Trigonal BaRhSi2 from first principles

The starting structure is a calculated one from the Alexandria database (agm003172411).

The geometry is from r2SCAN (our DFT code, 500 eV cutoff) under symmetry constraints. Values from PBEsol (our DFT code) follow a separate relaxation.

Computing times, on virtual CPUs of a shared AMD EPYC server
Method | k-points | One run
r2SCAN (our DFT code) | 10×10×10 | 47 s on 1 CPU
PBEsol (our DFT code) | 10×10×10 | 31 s on 1 CPU
SCAN (GPAW) | 10×10×10 | not given
M06-SX (VASP) | 8×8×8 | not given
HSE06 (our DFT code) | 8×8×8 | 38 s on 4 CPUs
One run is the wall time to compute the 4-atom cell from scratch, at fixed geometry with those k-points, plus any analysis of its bands, orbitals and charges, which differs between methods. M06-SX (VASP) takes its exact exchange from every second k-point along each axis.

The plasma energy is the unscreened one, from the bands' slopes on the Fermi surface, which was sampled on a fine grid of its own, and not on the k-mesh. It is not the plasmon's energy, which is shifted by transitions between bands. Among metals that have been measured, Drude fits to optical data mostly come within 10% of such values for simple and noble metals. They are up to about 40% lower for transition metals and their compounds, and lower still for strongly correlated ones. The mean over directions is a root mean square, and can be far from the value in any one direction: here the values in the basal plane and along c differ by a factor of up to 1.7. The resistivity is only the part that phonons cause in a perfect, ordered crystal, by the Boltzmann equation with harmonic phonons and no thermal expansion. In tests, half of 74 compounds measured 1.1 to 2 times r2SCAN's value, or 1.2 to 2.1 times PBEsol's, in part from their defects. A quarter measured more, carbides often several times as much, and a few about a third less than was computed. With a mean free path under about 3 nm a real metal's resistivity begins to saturate. That is left out, and may be why PBEsol puts titanium's and vanadium's about 25% high. Vanadium's is 60% high in r2SCAN, which makes its coupling too strong. The mean over directions is the inverse of the mean conductivity, and is near a polycrystal's value.

The crystal is trigonal (R-3m). Its primitive cell in POSCAR format:
BaRhSi2
1.0
2.0488 3.5487 0
-2.0488 3.5487 0
0 -2.3658 6.0015
Si Rh Ba
2 1 1
Direct
0.2012 0.2012 0.6037
0.7988 0.7988 0.3963
0.5 0.5 0.5
0 0 0

Formation energy (eV/atom): r2SCAN gives −0.683, PBEsol gives −0.689
Volume per atom (Å³): r2SCAN gives 21.82, PBEsol gives 21.18
Resistivity from phonons at 300 K (mean over directions), in μΩ cm: r2SCAN gives 56.7, PBEsol gives 51.3
Drude plasma energy (mean over directions), in eV: r2SCAN gives 4.51, PBEsol gives 4.46

It has no band gap in r2SCAN, and the states at the Fermi level are mainly Si p and Rh d. It has none in M06-SX or HSE06 either.

At 0 K, r2SCAN finds no imaginary vibration in a supercell of 256 atoms.